Tetragonal Mg4ScTi3Rh4Pt4 from first principles

Mg4ScTi3Rh4Pt4 was modelled from MgScRhPt (F-43m) by rearranging the Mg and Sc atoms into a pattern of space group P-42m, then replacing 75% of the Sc by Ti in an ordered pattern.

How was it computed?
We optimised the atoms and lattice with plane-wave r2SCAN in our DFT code, keeping the symmetry. For comparison we relaxed it with the hybrid HSE06 (our DFT code) and PBEsol (our DFT code).

Computing times, on virtual CPUs of a shared Intel Xeon server
Method | k-points | One run
r2SCAN (our DFT code) | 5×5×5 | 2.2 min on 1 CPU
r2SCAN (VASP) | 5×5×5 | not given
PBEsol (our DFT code) | 5×5×5 | 87 s on 1 CPU
MS-B86bl (VASP) | 5×5×5 | not given
HSE06 (our DFT code) | 5×5×5 | 89 s on 8 CPUs
One run is the wall time to compute the 16-atom cell from scratch, at fixed geometry with those k-points, plus any analysis of its bands, orbitals and charges, which differs between methods.

A machine-learned potential finds that this structure, once disturbed, distorts and gains at least 8 meV per atom. HSE06 tends to make a metal's bands too wide and its moments too large, so a GGA is often nearer to measurement. The density of states is a broadened average over interpolated bands, and can be 20% or more from the value at the Fermi level itself.

What does the calculation predict?
Property | Method and value
Formation energy (eV/atom) | r2SCAN gives −0.895, HSE06 gives −0.993, PBEsol gives −0.808
Volume per atom (Å³) | r2SCAN gives 15.29, HSE06 gives 15.20, PBEsol gives 15.07
Density of states within 0.4 eV of E_F (states/eV per atom) | r2SCAN gives 0.52, HSE06 gives 0.40, PBEsol gives 0.57

It has no band gap in r2SCAN. It has none in HSE06 either.

What is known of its stability?
At 0 K, the machine-learned potential PET-OMAD-S finds it unstable against strain.

Where are the atoms?
data_Mg4ScTi3Rh4Pt4
_symmetry_space_group_name_H-M 'P-42m'
_symmetry_Int_Tables_number 111
_cell_length_a 6.372
_cell_length_b 6.372
_cell_length_c 6.026
_cell_angle_alpha 90
_cell_angle_beta 90
_cell_angle_gamma 90
loop_
_atom_site_label
_atom_site_fract_x
_atom_site_fract_y
_atom_site_fract_z
Mg1 0.5 0.5 0.5
Mg2 0 0.5 0
Sc1 0 0 0.5
Mg3 0 0 0
Ti1 0 0.5 0.5
Ti2 0.5 0.5 0
Rh1 0.2533 0.2533 0.7445
Pt1 0.2547 0.2547 0.2507